Computed properties of TaMoTe4 (Pmn21)

The starting structure is a calculated one, made by putting other elements into a structure from the Materials Project or the Crystallography Open Database and relaxing it with the learned potential PET-OMat.

Method
The geometry is from r2SCAN+D3(BJ) (our DFT code, 500 eV cutoff) under symmetry constraints. Single-point runs followed with the hybrid HSE06+D3(BJ) (our DFT code). Values from rVV10 (our DFT code) follow a separate relaxation.

Computing times, on virtual CPUs of a shared AMD EPYC server
Method | k-points | One run
r2SCAN+D3(BJ) (our DFT code) | 10×5×3 | 3.1 min on 1 CPU
r2SCAN+D3(BJ) (GPAW) | 10×5×3 | not given
rVV10 (our DFT code) | 10×5×3 | 2.5 min on 1 CPU
MS-PBEl (VASP) | 10×5×3 | not given
r2SCAN+SOC (our DFT code) | 10×5×3 | 4.4 min on 6 CPUs
HSE06+D3(BJ) (our DFT code) | 10×5×3 | 3.8 min on 12 CPUs
One run is the wall time to compute the 12-atom cell from scratch, at fixed geometry with those k-points, plus any analysis of its bands, orbitals and charges, which differs between methods.

HSE06+D3(BJ) tends to make a metal's bands too wide and its moments too large, so a GGA is often nearer to measurement. The density of states is a broadened average over interpolated bands, and can be 20% or more from the value at the Fermi level itself.

Properties
Property | r2SCAN+D3(BJ) | HSE06+D3(BJ) | rVV10
Formation energy (eV/atom) | −0.356 | n/a | −0.228
Volume per atom (Å³) | 25.84 | n/a | 27.08
Density of states within 0.4 eV of E_F (states/eV per atom) | 0.39 | 0.32 | 0.47

It has no band gap in r2SCAN+D3(BJ), and the states at the Fermi level are mainly Te p, Mo d and Ta d. It has none in HSE06+D3(BJ) either.

Structure
data_TaMoTe4
_symmetry_space_group_name_H-M 'Pmn21'
_symmetry_Int_Tables_number 31
_cell_length_a 3.54
_cell_length_b 6.493
_cell_length_c 13.49
_cell_angle_alpha 90
_cell_angle_beta 90
_cell_angle_gamma 90
loop_
_atom_site_label
_atom_site_fract_x
_atom_site_fract_y
_atom_site_fract_z
Mo1 0 0.5732 0.4863
Te1 0 0.1864 0.3899
Te2 0 0.3297 0.8408
Te3 0 0.67 0.0967
Te4 0 0.8306 0.6476
Ta1 0 0.0669 0.0002